Relaxed structures: Si2CGe

Films of Si2CGe with (11-20) faces were cut to different thicknesses. Each has the bulk's composition, and bare surfaces. Indices refer to the conventional cell of the ordered crystal (P3m1). The in-plane lattice was held at the bulk's, and all atoms relaxed.

The (11-20) surface of Si2CGe (P3m1), 8.7 Å film, relaxed in PBE (GPAW):
20
Lattice="5.98 0 0 0 6.0035 0 0 0 19.9322" pbc="T T F"
Ge 0.802 1.318 5.754
Si 5.661 5.402 6.675
C 3.872 5.221 7.022
Si 2.869 0.746 7.128
Si 5.695 1.752 8.013
Ge 0.845 3.871 8.04
C 3.786 2.003 8.318
Si 3.281 3.967 8.314
Ge 0.814 0.888 9.966
Si 3.291 0.926 9.966
Si 5.748 4.771 9.966
C 3.802 4.89 9.966
C 3.786 2.003 11.614
Si 3.281 3.967 11.618
Si 5.695 1.752 11.919
Ge 0.845 3.871 11.893
Si 2.869 0.746 12.805
C 3.872 5.221 12.91
Si 5.661 5.402 13.257
Ge 0.802 1.318 14.179

The (11-20) surface of Si2CGe (P3m1), 10.4 Å film, relaxed in PBE (GPAW):
24
Lattice="5.98 0 0 0 6.0035 0 0 0 21.6652" pbc="T T F"
Ge 0.783 1.278 5.641
Si 5.642 5.423 6.714
C 3.862 5.241 7.114
Si 2.821 0.763 7.163
Si 5.664 1.793 7.878
Ge 0.833 3.895 8.109
C 3.783 2.023 8.336
Si 3.276 3.979 8.395
Ge 0.849 0.915 9.749
Si 3.291 0.949 9.978
Si 5.753 4.83 10.014
C 3.807 4.932 10.068
C 3.807 1.931 11.598
Si 5.753 1.829 11.651
Si 3.291 3.95 11.687
Ge 0.849 3.916 11.916
Si 3.276 0.977 13.27
C 3.783 5.024 13.329
Ge 0.833 0.893 13.556
Si 5.664 4.795 13.787
Si 2.821 3.765 14.503
C 3.862 2.239 14.552
Si 5.642 2.422 14.951
Ge 0.783 4.279 16.024
